Relaxed structures from a DFT study of Sr on In's site in InP (F-43m)

They can include metastable forms and reference structures, such as a clean host or a free molecule. Learned potentials proposed many of the starting structures, and made any amorphous part.

A periodic cell (In63P64Sr, charge +1), relaxed in r2SCAN+rVV10:
128
Lattice="-11.7714 0 11.7714 0 11.7714 11.7714 -11.7714 11.7714 0" pbc="T T T"
In -3.093 5.924 2.899
In -5.985 8.88 2.916
In -0.533 3.023 3.005
In -8.7 11.845 3.159
P -4.478 4.411 4.398
P -7.396 7.361 4.394
P -10.317 10.315 4.391
P -13.424 13.145 4.477
In -3.094 2.911 5.91
In -5.934 5.892 5.877
In -8.844 8.836 5.877
In -11.786 11.762 5.88
In -8.721 14.605 5.888
In -0.207 5.981 5.97
In -5.73 11.691 5.967
P -7.395 4.408 7.349
P -4.41 7.332 7.321
P -13.274 10.3 7.342
P -7.334 10.28 7.34
P -10.287 13.222 7.325
P -13.262 16.089 7.32
P -10.308 7.364 7.352
P -16.286 13.215 7.405
In -8.843 5.89 8.824
In -2.942 5.868 8.794
In -11.803 8.822 8.808
In -5.856 8.823 8.812
In -0.012 8.765 8.755
In -8.818 11.741 8.806
In -14.742 11.765 8.823
In -11.739 14.683 8.823
In -5.893 14.681 8.787
In -8.823 17.619 8.819
In -5.985 2.93 8.866
P -16.162 16.142 10.244
P -10.318 4.407 10.302
P -7.334 7.349 10.271
P -13.278 7.356 10.286
P -16.229 10.311 10.297
P -10.306 10.276 10.267
P -4.39 10.29 10.281
P -13.236 13.222 10.27
P -7.364 13.223 10.27
P -10.303 16.174 10.288
P -13.247 19.102 10.263
P -19.255 13.232 10.362
In -11.787 5.898 11.745
In -5.733 5.972 11.681
In -8.818 8.816 11.73
In -5.888 11.746 11.737
In -11.761 11.753 11.742
In -3.005 14.647 11.652
In -14.687 14.706 11.748
In -8.83 14.692 11.748
In -5.91 17.63 11.743
In -8.713 3.166 11.833
In -14.744 8.836 11.752
In -17.689 11.794 11.776
In -11.771 17.66 11.755
In -14.639 20.653 11.764
Sr -22.927 12.076 12.135
P -13.424 4.494 13.13
P -10.288 7.334 13.213
P -16.286 7.415 13.203
P -13.237 10.28 13.211
P -7.364 10.278 13.215
P -19.251 10.375 13.217
P -16.157 13.226 13.216
P -10.305 13.226 13.218
P -4.44 13.225 13.218
P -13.236 16.18 13.224
P -7.379 16.176 13.221
P -18.892 16.285 13.207
P -10.315 19.139 13.225
P -16.113 19.169 13.223
P -13.207 22.123 13.217
P -21.691 14.045 14.037
In -8.726 5.89 14.591
In -11.742 8.832 14.671
In -5.9 8.794 14.675
In -3.023 11.661 14.651
In -14.688 11.76 14.694
In -8.83 11.758 14.683
In -17.548 14.724 14.716
In -11.769 14.705 14.692
In -5.921 14.69 14.68
In -14.68 17.674 14.7
In -8.855 17.655 14.685
In -11.828 20.61 14.679
P -21.775 15.631 15.63
P -13.265 7.331 16.083
P -16.163 10.256 16.132
P -10.306 10.296 16.163
P -13.236 13.234 16.169
P -7.379 13.229 16.168
P -16.125 16.201 16.196
P -10.305 16.176 16.165
P -19.139 19.094 16.166
P -13.222 19.125 16.195
P -16.239 22.026 16.183
P -18.888 13.219 16.286
In -14.715 8.811 17.629
In -8.828 8.828 17.608
In -11.77 11.768 17.647
In -5.915 11.751 17.627
In -8.853 14.699 17.642
In -17.641 17.649 17.635
In -11.758 17.65 17.647
In -14.728 20.585 17.634
In -14.677 14.708 17.667
P -22.042 19.041 19.036
P -13.244 10.274 19.092
P -10.315 13.24 19.126
P -19.13 16.177 19.089
P -13.219 16.196 19.126
P -16.194 19.123 19.117
P -19.131 22.048 19.096
P -16.104 13.228 19.168
In -8.866 11.707 20.556
In -11.825 14.68 20.612
In -14.729 17.64 20.577
In -17.668 20.592 20.582
In -14.627 11.774 20.654
P -22.072 21.96 21.943
P -16.229 16.18 22.025
P -19.126 19.103 22.043
P -13.176 13.203 22.136
In -20.636 20.572 23.461

A periodic cell (In26P27Sr, charge +1), relaxed in HSE06:
54
Lattice="-8.8286 0 8.8286 0 8.8286 8.8286 -8.8286 8.8286 0" pbc="T T T"
In -5.979 3.2 2.884
In -2.991 0.622 2.968
In -8.948 5.826 3.225
P -4.421 4.527 4.402
P -7.394 7.407 4.437
P -10.223 10.523 4.538
In -5.691 0.151 5.678
In -5.926 5.921 5.906
In -8.849 8.867 5.922
In -2.903 3.202 5.958
P -7.354 4.358 7.339
P -10.288 7.323 7.331
P -13.129 10.343 7.284
P -4.457 7.408 7.376
P -7.398 10.385 7.377
P -10.257 13.529 7.468
In -14.606 5.958 8.709
In -8.823 5.841 8.806
In -11.735 8.827 8.791
In -5.945 8.867 8.826
In -14.858 11.549 8.767
In -8.862 11.881 8.84
In -3.243 5.831 8.931
Sr -9.039 16.671 9.028
P -16.358 10.099 10.186
P -4.56 10.523 10.202
P -7.486 13.524 10.238
P -10.3 4.4 10.284
P -7.347 7.324 10.271
P -13.228 7.4 10.273
P -10.275 10.312 10.259
P -13.366 12.986 10.256
P -11.156 15.905 11.144
In -8.741 2.925 11.661
In -5.898 5.768 11.661
In -11.743 5.936 11.727
In -8.807 8.829 11.718
In -14.764 8.874 11.714
In -11.789 11.682 11.775
P -12.792 15.922 12.777
P -7.296 10.34 13.115
P -10.289 7.403 13.212
P -13.265 10.232 13.25
P -16.165 13.202 13.194
P -10.27 12.985 13.354
In -8.726 5.963 14.587
In -11.731 8.875 14.749
In -14.705 11.755 14.686
In -11.678 14.594 14.712
In -8.781 11.548 14.842
P -15.864 16.2 15.848
P -13.211 13.199 16.147
P -10.202 10.098 16.342
In -11.678 11.751 17.551

A periodic cell (In26P27Sr, net moment 1 μB), relaxed in HSE06:
54
Lattice="-8.8286 0 8.8286 0 8.8286 8.8286 -8.8286 8.8286 0" pbc="T T T"
In -5.917 3.062 2.911
In -3.027 0.187 3.005
In -8.87 5.828 3.099
P -4.42 4.485 4.4
P -7.374 7.393 4.417
P -10.297 10.384 4.442
In -5.806 0.143 5.789
In -2.93 3.064 5.896
In -11.766 5.886 5.883
In -5.916 5.917 5.893
In -8.852 8.863 5.887
P -7.368 4.405 7.349
P -10.304 7.368 7.349
P -13.212 10.372 7.343
P -4.439 7.393 7.352
P -7.377 10.341 7.356
P -10.277 13.374 7.375
In -5.984 2.87 8.84
In -3.114 5.837 8.848
In -14.581 5.861 8.771
In -8.836 5.884 8.815
In -11.768 8.864 8.801
In -5.91 8.863 8.828
In -8.84 11.834 8.818
Sr -8.865 16.884 8.883
P -16.279 10.197 10.214
P -10.304 4.413 10.286
P -13.238 7.396 10.28
P -7.367 7.367 10.285
P -10.297 10.337 10.279
P -4.464 10.383 10.277
P -13.334 13.151 10.3
P -7.395 13.371 10.258
P -10.741 15.898 10.725
In -8.801 2.895 11.678
In -11.758 5.927 11.739
In -5.902 5.888 11.746
In -14.75 8.894 11.731
In -8.822 8.863 11.747
In -11.793 11.764 11.775
P -10.299 7.397 13.22
P -13.25 10.273 13.239
P -7.361 10.368 13.195
P -16.18 13.176 13.162
P -13.231 16.178 13.215
P -10.316 13.144 13.323
In -8.789 5.868 14.565
In -11.745 8.892 14.739
In -14.709 11.773 14.69
In -8.859 11.688 14.801
P -15.84 15.984 15.825
P -13.175 13.169 16.165
P -10.222 10.18 16.276
In -11.691 11.716 17.612

A periodic cell (In26P27Sr, charge -1), relaxed in HSE06:
54
Lattice="-8.8286 0 8.8286 0 8.8286 8.8286 -8.8286 8.8286 0" pbc="T T T"
P -4.421 4.419 4.403
P -7.366 7.359 4.392
P -10.314 10.302 4.396
In -2.948 2.945 5.877
In -5.894 5.905 5.873
In -8.84 8.833 5.864
P -7.358 4.417 7.338
P -10.309 7.352 7.343
P -4.413 7.359 7.346
P -13.258 10.301 7.342
P -7.365 10.297 7.348
P -10.313 13.25 7.348
In -5.895 2.952 8.828
In -8.835 5.881 8.816
In -2.995 5.854 8.841
In -11.789 8.829 8.812
In -5.884 8.833 8.821
In -8.839 11.78 8.818
Sr -8.833 17.492 8.856
P -10.313 4.418 10.295
P -13.261 7.359 10.289
P -7.361 7.353 10.292
P -10.309 10.295 10.291
P -4.415 10.303 10.297
P -13.269 13.22 10.291
P -7.367 13.25 10.292
P -16.098 10.414 10.383
P -10.508 15.989 10.487
In -8.824 2.952 11.759
In -11.778 5.903 11.758
In -5.894 5.877 11.768
In -8.833 8.83 11.77
In -2.983 8.812 11.791
In -14.713 8.869 11.768
In -11.785 11.775 11.764
In -5.898 11.776 11.757
In -8.862 14.679 11.804
P -10.31 7.359 13.243
P -13.248 10.299 13.238
P -7.361 10.303 13.239
P -16.2 13.22 13.221
P -13.257 16.179 13.239
P -10.308 13.214 13.254
In -8.822 5.856 14.669
In -5.876 8.816 14.683
In -11.78 8.87 14.704
In -14.719 11.777 14.7
In -8.853 11.772 14.711
In -11.785 14.704 14.701
P -16.028 16.015 16.006
P -10.385 10.393 16.102
P -13.234 13.217 16.181
In -11.774 11.775 17.632
In -14.687 14.683 17.626

A periodic cell (In26P27Sr, net moment 1 μB), relaxed in HSE06:
54
Lattice="-8.8286 0 8.8286 0 8.8286 8.8286 -8.8286 8.8286 0" pbc="T T T"
In -5.918 3.068 2.903
In -3.033 0.178 3.011
In -8.875 5.853 3.085
P -4.42 4.484 4.403
P -7.367 7.401 4.413
P -10.296 10.383 4.44
In -5.803 0.177 5.787
In -2.923 3.068 5.898
In -11.768 5.891 5.876
In -5.913 5.924 5.89
In -8.851 8.863 5.885
P -7.365 4.412 7.346
P -10.302 7.366 7.348
P -4.435 7.4 7.347
P -7.375 10.34 7.353
P -13.206 10.383 7.355
P -10.272 13.383 7.373
In -5.976 2.889 8.844
In -14.564 5.851 8.773
In -8.835 5.884 8.815
In -11.764 8.861 8.802
In -5.908 8.864 8.826
In -8.838 11.834 8.813
Sr -8.814 16.85 8.843
In -3.098 5.861 8.854
P -16.28 10.197 10.195
P -10.304 4.414 10.286
P -13.237 7.397 10.283
P -7.364 7.366 10.284
P -10.294 10.339 10.277
P -4.462 10.382 10.276
P -13.323 13.166 10.3
P -7.395 13.38 10.253
P -10.71 15.941 10.694
In -8.804 2.89 11.67
In -11.761 5.925 11.741
In -14.75 8.906 11.728
In -8.82 8.862 11.743
In -5.895 5.896 11.751
In -11.789 11.772 11.773
P -10.3 7.399 13.217
P -13.244 10.278 13.236
P -7.37 10.38 13.19
P -16.176 13.167 13.151
P -13.245 16.195 13.232
P -10.313 13.158 13.315
In -8.791 5.861 14.55
In -11.739 8.901 14.74
In -14.708 11.773 14.69
In -8.862 11.703 14.797
P -15.789 15.95 15.775
P -13.161 13.159 16.162
P -10.199 10.174 16.282
In -11.681 11.707 17.615

A periodic cell (In26P27Sr, charge +1), relaxed in DD-RSH-CAM:
54
Lattice="-8.8286 0 8.8286 0 8.8286 8.8286 -8.8286 8.8286 0" pbc="T T T"
In -5.994 3.225 2.876
In -2.987 0.651 2.96
In -8.96 5.83 3.248
P -4.42 4.534 4.401
P -7.389 7.412 4.438
P -10.223 10.536 4.55
In -5.63 0.124 5.619
In -5.929 5.92 5.909
In -8.853 8.866 5.921
In -2.895 3.228 5.974
P -7.354 4.347 7.341
P -10.291 7.323 7.333
P -13.125 10.344 7.268
P -4.457 7.414 7.369
P -7.406 10.387 7.381
P -10.249 13.569 7.484
In -14.596 5.974 8.696
In -8.821 5.839 8.803
In -11.736 8.838 8.788
In -5.948 8.867 8.824
In -14.869 11.52 8.76
In -8.864 11.893 8.84
In -3.27 5.835 8.943
Sr -9.036 16.584 9.026
P -16.399 10.066 10.155
P -4.575 10.536 10.198
P -7.501 13.562 10.23
P -10.299 4.398 10.283
P -7.349 7.324 10.274
P -13.227 7.41 10.274
P -10.271 10.318 10.258
P -13.379 12.965 10.256
P -11.162 15.921 11.15
In -8.741 2.911 11.65
In -5.906 5.762 11.662
In -11.742 5.944 11.726
In -8.802 8.838 11.72
In -14.779 8.888 11.7
In -11.793 11.677 11.781
P -12.803 15.928 12.788
P -7.279 10.341 13.113
P -10.291 7.413 13.212
P -16.171 13.19 13.193
P -13.268 10.219 13.254
P -10.268 12.965 13.368
In -8.712 5.977 14.576
In -14.707 11.748 14.686
In -11.681 14.587 14.72
In -11.716 8.89 14.765
In -8.773 11.519 14.855
P -15.85 16.231 15.835
P -13.211 13.186 16.155
P -10.167 10.064 16.386
In -11.666 11.737 17.552

A periodic cell (In26P27Sr, net moment 1 μB), relaxed in DD-RSH-CAM:
54
Lattice="-8.8286 0 8.8286 0 8.8286 8.8286 -8.8286 8.8286 0" pbc="T T T"
In -5.921 3.074 2.905
In -3.028 0.199 3.006
In -8.873 5.825 3.111
P -4.42 4.489 4.4
P -7.374 7.398 4.416
P -10.294 10.392 4.446
In -5.801 0.157 5.783
In -2.925 3.076 5.9
In -11.768 5.888 5.881
In -5.915 5.921 5.891
In -8.852 8.864 5.888
P -7.368 4.407 7.348
P -10.304 7.368 7.348
P -13.207 10.38 7.345
P -4.439 7.398 7.351
P -7.378 10.345 7.356
P -10.272 13.39 7.38
In -5.995 2.86 8.839
In -14.573 5.862 8.767
In -8.836 5.884 8.815
In -11.766 8.866 8.8
In -5.912 8.864 8.829
In -8.84 11.838 8.817
In -3.125 5.835 8.85
Sr -8.868 16.821 8.889
P -16.307 10.171 10.187
P -10.304 4.415 10.287
P -13.238 7.401 10.28
P -7.367 7.367 10.284
P -10.296 10.341 10.277
P -4.468 10.391 10.274
P -13.344 13.142 10.3
P -7.4 13.387 10.253
P -10.756 15.887 10.74
In -8.799 2.889 11.669
In -11.758 5.931 11.739
In -5.899 5.892 11.748
In -14.757 8.9 11.723
In -8.821 8.865 11.744
In -11.795 11.765 11.776
P -10.299 7.402 13.219
P -13.249 10.269 13.239
P -7.363 10.377 13.19
P -16.178 13.171 13.155
P -13.231 16.186 13.216
P -10.318 13.134 13.335
In -8.785 5.871 14.557
In -11.736 8.898 14.747
In -14.707 11.773 14.689
In -8.859 11.677 14.813
P -15.832 15.989 15.818
P -13.168 13.163 16.163
P -10.194 10.152 16.306
In -11.681 11.708 17.612

A periodic cell (In26P27Sr, charge -1), relaxed in DD-RSH-CAM:
54
Lattice="-8.8286 0 8.8286 0 8.8286 8.8286 -8.8286 8.8286 0" pbc="T T T"
P -4.42 4.422 4.402
P -7.365 7.365 4.387
P -10.312 10.309 4.395
In -2.945 2.949 5.877
In -5.891 5.911 5.868
In -8.837 8.836 5.862
P -7.355 4.426 7.333
P -10.306 7.358 7.341
P -4.412 7.365 7.344
P -13.254 10.306 7.34
P -7.363 10.303 7.344
P -10.312 13.255 7.347
In -5.904 2.945 8.821
In -3.01 5.843 8.836
In -8.833 5.883 8.815
In -11.789 8.829 8.811
In -5.883 8.837 8.819
In -8.838 11.782 8.816
Sr -8.85 17.436 8.884
P -10.313 4.427 10.295
P -13.262 7.363 10.288
P -7.36 7.359 10.288
P -10.306 10.297 10.286
P -4.416 10.31 10.295
P -13.281 13.21 10.291
P -7.366 13.256 10.29
P -16.126 10.397 10.356
P -10.533 15.964 10.511
In -8.824 2.954 11.754
In -11.78 5.907 11.76
In -5.89 5.882 11.764
In -8.832 8.831 11.77
In -2.99 8.822 11.797
In -14.714 8.878 11.762
In -11.781 11.776 11.758
In -5.898 11.78 11.754
In -8.859 14.666 11.818
P -10.31 7.364 13.241
P -13.244 10.302 13.238
P -7.36 10.308 13.236
P -16.195 13.221 13.215
P -13.261 16.18 13.244
P -10.309 13.202 13.265
In -8.821 5.854 14.66
In -5.879 8.821 14.686
In -11.771 8.877 14.709
In -14.716 11.78 14.698
In -8.848 11.762 14.723
In -11.78 14.708 14.697
P -16.035 16.02 16.01
P -10.353 10.37 16.137
P -13.227 13.218 16.176
In -11.768 11.777 17.633
In -14.68 14.681 17.622

A periodic cell (In26P27Sr, net moment 1 μB), relaxed in DD-RSH-CAM:
54
Lattice="-8.8286 0 8.8286 0 8.8286 8.8286 -8.8286 8.8286 0" pbc="T T T"
In -5.918 3.068 2.903
In -3.033 0.178 3.011
In -8.875 5.853 3.085
P -4.42 4.484 4.403
P -7.367 7.401 4.413
P -10.296 10.383 4.44
In -5.803 0.177 5.787
In -2.923 3.068 5.898
In -11.768 5.891 5.876
In -5.913 5.924 5.89
In -8.851 8.863 5.885
P -7.365 4.412 7.346
P -10.302 7.366 7.348
P -4.435 7.4 7.347
P -7.375 10.34 7.353
P -13.206 10.383 7.355
P -10.272 13.383 7.373
In -5.976 2.889 8.844
In -14.564 5.851 8.773
In -8.835 5.884 8.815
In -11.764 8.861 8.802
In -5.908 8.864 8.826
In -8.838 11.834 8.813
Sr -8.814 16.85 8.843
In -3.098 5.861 8.854
P -16.28 10.197 10.195
P -10.304 4.414 10.286
P -13.237 7.397 10.283
P -7.364 7.366 10.284
P -10.294 10.339 10.277
P -4.462 10.382 10.276
P -13.323 13.166 10.3
P -7.395 13.38 10.253
P -10.71 15.941 10.694
In -8.804 2.89 11.67
In -11.761 5.925 11.741
In -14.75 8.906 11.728
In -8.82 8.862 11.743
In -5.895 5.896 11.751
In -11.789 11.772 11.773
P -10.3 7.399 13.217
P -13.244 10.278 13.236
P -7.37 10.38 13.19
P -16.176 13.167 13.151
P -13.245 16.195 13.232
P -10.313 13.158 13.315
In -8.791 5.861 14.55
In -11.739 8.901 14.74
In -14.708 11.773 14.69
In -8.862 11.703 14.797
P -15.789 15.95 15.775
P -13.161 13.159 16.162
P -10.199 10.174 16.282
In -11.681 11.707 17.615

A periodic cell (In26P27Sr, charge -1), relaxed in r2SCAN+rVV10:
54
Lattice="-8.8286 0 8.8286 0 8.8286 8.8286 -8.8286 8.8286 0" pbc="T T T"
P -4.421 4.419 4.403
P -7.366 7.359 4.392
P -10.314 10.302 4.396
In -2.948 2.945 5.877
In -5.894 5.905 5.873
In -8.84 8.833 5.864
P -7.358 4.417 7.338
P -10.309 7.352 7.343
P -4.413 7.359 7.346
P -13.258 10.301 7.342
P -7.365 10.297 7.348
P -10.313 13.25 7.348
In -5.895 2.952 8.828
In -8.835 5.881 8.816
In -2.995 5.854 8.841
In -11.789 8.829 8.812
In -5.884 8.833 8.821
In -8.839 11.78 8.818
Sr -8.833 17.492 8.856
P -10.313 4.418 10.295
P -13.261 7.359 10.289
P -7.361 7.353 10.292
P -10.309 10.295 10.291
P -4.415 10.303 10.297
P -13.269 13.22 10.291
P -7.367 13.25 10.292
P -16.098 10.414 10.383
P -10.508 15.989 10.487
In -8.824 2.952 11.759
In -11.778 5.903 11.758
In -5.894 5.877 11.768
In -8.833 8.83 11.77
In -2.983 8.812 11.791
In -14.713 8.869 11.768
In -11.785 11.775 11.764
In -5.898 11.776 11.757
In -8.862 14.679 11.804
P -10.31 7.359 13.243
P -13.248 10.299 13.238
P -7.361 10.303 13.239
P -16.2 13.22 13.221
P -13.257 16.179 13.239
P -10.308 13.214 13.254
In -8.822 5.856 14.669
In -5.876 8.816 14.683
In -11.78 8.87 14.704
In -14.719 11.777 14.7
In -8.853 11.772 14.711
In -11.785 14.704 14.701
P -16.028 16.015 16.006
P -10.385 10.393 16.102
P -13.234 13.217 16.181
In -11.774 11.775 17.632
In -14.687 14.683 17.626

A periodic cell (In26P27Sr, charge -1), relaxed in r2SCAN+rVV10:
54
Lattice="-8.8286 0 8.8286 0 8.8286 8.8286 -8.8286 8.8286 0" pbc="T T T"
P -4.42 4.422 4.402
P -7.365 7.365 4.387
P -10.312 10.309 4.395
In -2.945 2.949 5.877
In -5.891 5.911 5.868
In -8.837 8.836 5.862
P -7.355 4.426 7.333
P -10.306 7.358 7.341
P -4.412 7.365 7.344
P -13.254 10.306 7.34
P -7.363 10.303 7.344
P -10.312 13.255 7.347
In -5.904 2.945 8.821
In -3.01 5.843 8.836
In -8.833 5.883 8.815
In -11.789 8.829 8.811
In -5.883 8.837 8.819
In -8.838 11.782 8.816
Sr -8.85 17.436 8.884
P -10.313 4.427 10.295
P -13.262 7.363 10.288
P -7.36 7.359 10.288
P -10.306 10.297 10.286
P -4.416 10.31 10.295
P -13.281 13.21 10.291
P -7.366 13.256 10.29
P -16.126 10.397 10.356
P -10.533 15.964 10.511
In -8.824 2.954 11.754
In -11.78 5.907 11.76
In -5.89 5.882 11.764
In -8.832 8.831 11.77
In -2.99 8.822 11.797
In -14.714 8.878 11.762
In -11.781 11.776 11.758
In -5.898 11.78 11.754
In -8.859 14.666 11.818
P -10.31 7.364 13.241
P -13.244 10.302 13.238
P -7.36 10.308 13.236
P -16.195 13.221 13.215
P -13.261 16.18 13.244
P -10.309 13.202 13.265
In -8.821 5.854 14.66
In -5.879 8.821 14.686
In -11.771 8.877 14.709
In -14.716 11.78 14.698
In -8.848 11.762 14.723
In -11.78 14.708 14.697
P -16.035 16.02 16.01
P -10.353 10.37 16.137
P -13.227 13.218 16.176
In -11.768 11.777 17.633
In -14.68 14.681 17.622
